Relaxed structures: NbW3

The crystal structure of NbW3 was changed from Fm-3m to P4/mmm or Immm. The composition was held, and the atoms and the lattice relaxed within each structure's symmetry.

NbW3 (Fm-3m), relaxed in LDA (GPAW):
{"group": "Fm-3m", "cell": {"a": 6.307}, "sites": [["Nb", "4a", 0, 0, 0], ["W", "4b", 0, 0, 0.5], ["W", "8c", 0.25, 0.25, 0.25]]}

NbW3 (Fm-3m), relaxed in LAK (VASP):
{"group": "Fm-3m", "cell": {"a": 6.45}, "sites": [["Nb", "4a", 0, 0, 0], ["W", "4b", 0, 0, 0.5], ["W", "8c", 0.25, 0.25, 0.25]]}

NbW3 (Fm-3m), relaxed in mBEEF (VASP):
{"group": "Fm-3m", "cell": {"a": 6.327}, "sites": [["Nb", "4a", 0, 0, 0], ["W", "4b", 0, 0, 0.5], ["W", "8c", 0.25, 0.25, 0.25]]}

NbW3 (Fm-3m), relaxed in vdW-DF2 (SIESTA):
{"group": "Fm-3m", "cell": {"a": 6.535}, "sites": [["Nb", "4a", 0, 0, 0], ["W", "4b", 0, 0, 0.5], ["W", "8c", 0.25, 0.25, 0.25]]}

NbW3 (P4/mmm), relaxed in r2SCAN (VASP):
{"group": "P4/mmm", "cell": {"a": 4.527, "c": 3.195}, "sites": [["Nb", "1a", 0, 0, 0], ["W", "1c", 0.5, 0.5, 0], ["W", "2e", 0, 0.5, 0.5]]}

NbW3 (P4/mmm), relaxed in mBEEF (VASP):
{"group": "P4/mmm", "cell": {"a": 4.477, "c": 3.16}, "sites": [["Nb", "1a", 0, 0, 0], ["W", "1c", 0.5, 0.5, 0], ["W", "2e", 0, 0.5, 0.5]]}

NbW3 (Immm), relaxed in LDA (GPAW):
{"group": "Immm", "cell": {"a": 3.151, "b": 4.463, "c": 8.932}, "sites": [["Nb", "2a", 0, 0, 0], ["W", "2c", 0, 0, 0.5], ["W", "4j", 0, 0.5, 0.2478]]}

NbW3 (Immm), relaxed in LAK (VASP):
{"group": "Immm", "cell": {"a": 3.223, "b": 4.565, "c": 9.139}, "sites": [["Nb", "2a", 0, 0, 0], ["W", "2c", 0, 0, 0.5], ["W", "4j", 0, 0.5, 0.246]]}

NbW3 (Immm), relaxed in mBEEF (VASP):
{"group": "Immm", "cell": {"a": 3.162, "b": 4.478, "c": 8.958}, "sites": [["Nb", "2a", 0, 0, 0], ["W", "2c", 0, 0, 0.5], ["W", "4j", 0, 0.5, 0.2474]]}

NbW3 (Immm), relaxed in vdW-DF2 (SIESTA):
{"group": "Immm", "cell": {"a": 3.267, "b": 4.621, "c": 9.255}, "sites": [["Nb", "2a", 0, 0, 0], ["W", "2c", 0, 0, 0.5], ["W", "4j", 0, 0.5, 0.2473]]}
